Relaxed structures: YMnNi4

In YMnNi4, every Mn atom was replaced by V, Cr, Fe or Re. Each began in the structure of YMnNi4, and the atoms and the lattice relaxed within its symmetry.

YMnNi4 (F-43m), spin-polarized, relaxed in r2SCAN (VASP):
{"group": "F-43m", "cell": {"a": 6.89}, "sites": [["Mn", "4c", 0.25, 0.25, 0.25], ["Ni", "16e", 0.1237, 0.1237, 0.6237], ["Y", "4a", 0, 0, 0]]}

YMnNi4 (F-43m), spin-polarized, relaxed in PBEsol (VASP):
{"group": "F-43m", "cell": {"a": 6.826}, "sites": [["Mn", "4c", 0.25, 0.25, 0.25], ["Ni", "16e", 0.124, 0.124, 0.624], ["Y", "4a", 0, 0, 0]]}

YMnNi4 (F-43m), spin-polarized, relaxed in rMS-RPBEl (VASP):
{"group": "F-43m", "cell": {"a": 6.905}, "sites": [["Mn", "4c", 0.25, 0.25, 0.25], ["Ni", "16e", 0.1238, 0.1238, 0.6238], ["Y", "4a", 0, 0, 0]]}

YVNi4 (F-43m), spin-polarized, not the ground state, relaxed in PBEsol (VASP):
{"group": "F-43m", "cell": {"a": 6.83}, "sites": [["Ni", "16e", 0.1236, 0.1236, 0.6236], ["V", "4c", 0.25, 0.25, 0.25], ["Y", "4a", 0, 0, 0]]}

YVNi4 (F-43m), spin-polarized, not the ground state, relaxed in rMS-RPBEl (VASP):
{"group": "F-43m", "cell": {"a": 6.918}, "sites": [["Ni", "16e", 0.1234, 0.1234, 0.6234], ["V", "4c", 0.25, 0.25, 0.25], ["Y", "4a", 0, 0, 0]]}

YCrNi4 (F-43m), spin-polarized, relaxed in PBEsol (VASP):
{"group": "F-43m", "cell": {"a": 6.835}, "sites": [["Cr", "4c", 0.25, 0.25, 0.25], ["Ni", "16e", 0.124, 0.124, 0.624], ["Y", "4a", 0, 0, 0]]}

YCrNi4 (F-43m), spin-polarized, relaxed in rMS-RPBEl (VASP):
{"group": "F-43m", "cell": {"a": 6.914}, "sites": [["Cr", "4c", 0.25, 0.25, 0.25], ["Ni", "16e", 0.1239, 0.1239, 0.6239], ["Y", "4a", 0, 0, 0]]}

YFeNi4 (F-43m), spin-polarized, relaxed in PBEsol (VASP):
{"group": "F-43m", "cell": {"a": 6.783}, "sites": [["Fe", "4c", 0.25, 0.25, 0.25], ["Ni", "16e", 0.124, 0.124, 0.624], ["Y", "4a", 0, 0, 0]]}

YFeNi4 (F-43m), spin-polarized, relaxed in rMS-RPBEl (VASP):
{"group": "F-43m", "cell": {"a": 6.857}, "sites": [["Fe", "4c", 0.25, 0.25, 0.25], ["Ni", "16e", 0.1234, 0.1234, 0.6234], ["Y", "4a", 0, 0, 0]]}

YReNi4 (F-43m), spin-polarized, relaxed in PBEsol (VASP):
{"group": "F-43m", "cell": {"a": 6.813}, "sites": [["Ni", "16e", 0.1241, 0.1241, 0.6241], ["Re", "4c", 0.25, 0.25, 0.25], ["Y", "4a", 0, 0, 0]]}

YReNi4 (F-43m), spin-polarized, relaxed in rMS-RPBEl (VASP):
{"group": "F-43m", "cell": {"a": 6.867}, "sites": [["Ni", "16e", 0.1241, 0.1241, 0.6241], ["Re", "4c", 0.25, 0.25, 0.25], ["Y", "4a", 0, 0, 0]]}

YReNi4 (F-43m), held on the lattice of YMnNi4, spin-polarized, relaxed in r2SCAN (VASP):
{"group": "F-43m", "cell": {"a": 6.89}, "sites": [["Ni", "16e", 0.1243, 0.1243, 0.6243], ["Re", "4c", 0.25, 0.25, 0.25], ["Y", "4a", 0, 0, 0]]}

YReNi4 (F-43m), held on the lattice of YMnNi4, spin-polarized, relaxed in PBEsol (VASP):
{"group": "F-43m", "cell": {"a": 6.826}, "sites": [["Ni", "16e", 0.1241, 0.1241, 0.6241], ["Re", "4c", 0.25, 0.25, 0.25], ["Y", "4a", 0, 0, 0]]}

YReNi4 (F-43m), held on the lattice of YMnNi4, spin-polarized, relaxed in rMS-RPBEl (VASP):
{"group": "F-43m", "cell": {"a": 6.905}, "sites": [["Ni", "16e", 0.1241, 0.1241, 0.6241], ["Re", "4c", 0.25, 0.25, 0.25], ["Y", "4a", 0, 0, 0]]}
